Tetragonal Ti2IrAgCu2Al2 from first principles

Ti2IrAgCu2Al2 was derived from Ti2IrRhCu2Al2 (P-4m2) by replacing Rh by Ag.

We optimised the atoms and lattice with plane-wave r2SCAN in our DFT code, keeping the symmetry. For comparison we relaxed it with the hybrid HSE06 (our DFT code).

Computing times, on virtual CPUs of a shared AMD EPYC server
Method | k-points | One run
r2SCAN (our DFT code) | 9×9×7 | 57 s on 1 CPU
mBEEF (VASP) | 9×9×7 | not given
rSCAN (GPAW) | 9×9×7 | not given
HSE06 (our DFT code) | 7×7×6 | 86 s on 6 CPUs
HSE12s (our DFT code) | 7×7×6 | 60 s on 6 CPUs
One run is the wall time to compute the 8-atom cell from scratch, at fixed geometry with those k-points, plus any analysis of its bands, orbitals and charges, which differs between methods.

The resistivity is only the part that phonons cause in a perfect, ordered crystal, by the Boltzmann equation with harmonic phonons and no thermal expansion. In tests, half of 74 compounds measured 1.1 to 2 times r2SCAN's value, or 1.2 to 2.1 times PBEsol's, in part from their defects. A quarter measured more, carbides often several times as much, and a few about a third less than was computed. Spin-orbit coupling is left out, and can matter with Ir: in tests with Ta, W, Re, Ir and Pt, leaving it out put the resistivity 4 to 36% low. With a mean free path under about 3 nm a real metal's resistivity begins to saturate. That is left out, and may be why PBEsol puts titanium's and vanadium's about 25% high. Vanadium's is 60% high in r2SCAN, which makes its coupling too strong. The mean over directions is the inverse of the mean conductivity, and is near a polycrystal's value. HSE06 tends to make a metal's bands too wide and its moments too large, so a GGA is often nearer to measurement.

The crystal is tetragonal (P-4m2). Its primitive cell in POSCAR format:
Ti2IrAgCu2Al2
1.0
4.2923 0 0
0 4.2923 0
0 0 6.27
Al Ti Cu Ag Ir
2 2 2 1 1
Direct
0 0.5 0.7453
0.5 0 0.2547
0 0.5 0.2627
0.5 0 0.7373
0.5 0.5 0
0 0 0.5
0 0 0
0.5 0.5 0.5

At 0 K, r2SCAN finds no imaginary vibration in a supercell of 144 atoms.

Property | r2SCAN | HSE06
Formation energy (eV/atom) | −0.441 | −0.460
Volume per atom (Å³) | 14.44 | 14.51
Resistivity from phonons at 300 K (mean over directions), in μΩ cm | 73.1 | n/a

It has no band gap in r2SCAN. It has none in HSE06 or HSE12s either.